Relaxed structures: Hf2Zr3O10

Biaxial strain was applied to Hf2Zr3O10 in the (001) plane. Positive strain is tensile. The atoms and the rest of the lattice relaxed, so that the only stress is the imposed one.

Hf2Zr3O10 (I4/mmm), -1% biaxial strain in the (001) plane, relaxed in PBEsol (VASP):
{"group": "I4/mmm", "cell": {"a": 3.534, "c": 25.344}, "sites": [["Hf", "4e", 0, 0, 0.4001], ["O", "4d", 0, 0.5, 0.25], ["O", "8g", 0, 0.5, 0.0504], ["O", "8g", 0, 0.5, 0.1494], ["Zr", "2a", 0, 0, 0], ["Zr", "4e", 0, 0, 0.1997]]}

Hf2Zr3O10 (I4/mmm), +1% biaxial strain in the (001) plane, relaxed in PBEsol (VASP):
{"group": "I4/mmm", "cell": {"a": 3.605, "c": 25.151}, "sites": [["Hf", "4e", 0, 0, 0.4001], ["O", "4d", 0, 0.5, 0.25], ["O", "8g", 0, 0.5, 0.0504], ["O", "8g", 0, 0.5, 0.1494], ["Zr", "2a", 0, 0, 0], ["Zr", "4e", 0, 0, 0.1998]]}

Hf2Zr3O10 (I4/mmm), +2% biaxial strain in the (001) plane, relaxed in PBEsol (VASP):
{"group": "I4/mmm", "cell": {"a": 3.641, "c": 25.064}, "sites": [["Hf", "4e", 0, 0, 0.4001], ["O", "4d", 0, 0.5, 0.25], ["O", "8g", 0, 0.5, 0.0504], ["O", "8g", 0, 0.5, 0.1494], ["Zr", "2a", 0, 0, 0], ["Zr", "4e", 0, 0, 0.1998]]}

Hf2Zr3O10 (I4/mmm), +2% biaxial strain in the (001) plane, other dimensions held, relaxed in PBEsol (VASP):
{"group": "I4/mmm", "cell": {"a": 3.641, "c": 25.244}, "sites": [["Hf", "4e", 0, 0, 0.4001], ["O", "4d", 0, 0.5, 0.25], ["O", "8g", 0, 0.5, 0.0504], ["O", "8g", 0, 0.5, 0.1494], ["Zr", "2a", 0, 0, 0], ["Zr", "4e", 0, 0, 0.1998]]}
